Relaxed structures: GeSi3O8

Biaxial strain was applied to GeSi3O8 in the (001) plane. Positive strain is tensile. Indices refer to the conventional cell of the ordered crystal (C2). On the tetragonal axes of the simpler crystal in which Si and Ge aren't told apart, (001) is of the type {001}. The atoms and the rest of the lattice relaxed, so that the only stress is the imposed one.

GeSi3O8 (C2), +1.5% biaxial strain in the (001) plane, relaxed in PBE (GPAW):
{"group": "C2", "cell": {"a": 7.292, "b": 7.285, "c": 7.08, "beta": 90.35}, "sites": [["Ge", "2a", 0, 0.2992, 0], ["O", "4c", 0.0565, 0.1672, 0.7991], ["O", "4c", 0.0798, 0.8247, 0.6732], ["O", "4c", 0.1624, 0.5658, 0.42], ["O", "4c", 0.188, 0.4434, 0.0575], ["Si", "2b", 0, 0.699, 0.5], ["Si", "4c", 0.2002, 0.9998, 0.7483]]}

GeSi3O8 (C2), +3% biaxial strain in the (001) plane, relaxed in PBE (GPAW):
{"group": "C2", "cell": {"a": 7.4, "b": 7.393, "c": 7.08, "beta": 90.39}, "sites": [["Ge", "2a", 0, 0.2943, 0], ["O", "4c", 0.0614, 0.1619, 0.8026], ["O", "4c", 0.0889, 0.8292, 0.667], ["O", "4c", 0.1556, 0.5727, 0.4122], ["O", "4c", 0.185, 0.4367, 0.0584], ["Si", "2b", 0, 0.7046, 0.5], ["Si", "4c", 0.2057, 0.0001, 0.7493]]}

GeSi3O8 (C2), +4.5% biaxial strain in the (001) plane, relaxed in PBE (GPAW):
{"group": "C2", "cell": {"a": 7.508, "b": 7.5, "c": 7.089, "beta": 90.44}, "sites": [["Ge", "2a", 0, 0.2883, 0], ["O", "4c", 0.066, 0.1555, 0.8066], ["O", "4c", 0.101, 0.8347, 0.6575], ["O", "4c", 0.1464, 0.5812, 0.4007], ["O", "4c", 0.1825, 0.4284, 0.0591], ["Si", "2b", 0, 0.7115, 0.5], ["Si", "4c", 0.2123, 0.0004, 0.7507]]}

GeSi3O8 (C2), +4.5% biaxial strain in the (001) plane, other dimensions held, relaxed in PBE (GPAW):
{"group": "C2", "cell": {"a": 7.508, "b": 7.5, "c": 7.082, "beta": 90.31}, "sites": [["Ge", "2a", 0, 0.2888, 0], ["O", "4c", 0.0659, 0.1555, 0.8066], ["O", "4c", 0.1006, 0.8347, 0.6576], ["O", "4c", 0.1465, 0.5808, 0.4011], ["O", "4c", 0.1826, 0.4286, 0.0591], ["Si", "2b", 0, 0.7113, 0.5], ["Si", "4c", 0.212, 0.0003, 0.7507]]}
